Relaxed structures: Sn3Si5

The amount of P in Sn3Si5 was varied, by putting it in place of one Si atom (site 5 of 5) in cells of 32 and 8 atoms. In each cell the atoms and the lattice relaxed.

P substituting for Si (site 5 of 5) in Sn3Si5 (P3m1), 5% P, relaxed in PBEsol (VASP):
{"group": "P3m1", "cell": {"a": 8.169, "c": 13.692}, "sites": [["P", "1c", "2/3", "1/3", 0.0321], ["Si", "1a", 0, 0, 0.2922], ["Si", "1a", 0, 0, 0.4643], ["Si", "1a", 0, 0, 0.9848], ["Si", "1c", "2/3", "1/3", 0.5098], ["Si", "3d", 0.0001, 0.5001, 0.9885], ["Si", "3d", 0.0017, 0.5008, 0.289], ["Si", "3d", 0.1668, 0.3336, 0.0318], ["Si", "3d", 0.1671, 0.3341, 0.5098], ["Si", "3d", 0.5003, 0.0006, 0.4617], ["Sn", "1a", 0, 0, 0.7958], ["Sn", "1c", "2/3", "1/3", 0.2217], ["Sn", "1c", "2/3", "1/3", 0.6985], ["Sn", "3d", 0.1657, 0.3313, 0.221], ["Sn", "3d", 0.1682, 0.3364, 0.6987], ["Sn", "3d", 0.5007, 0.0013, 0.7998]]}

P substituting for Si (site 5 of 5) in Sn3Si5 (P3m1), 20% P, relaxed in PBEsol (VASP):
8
Lattice="2.0689 -3.5834 0 -4.1377 0 0 0 0 -13.3144" pbc="T T T"
Si 0 -2.389 -13.299
Sn 0 -2.389 -10.705
Sn 0 0 -9.373
Si 0 0 -6.786
Si 0 -2.389 -6.119
Si 0 -2.389 -3.746
Sn 0 0 -2.876
P 0 0 -0.353
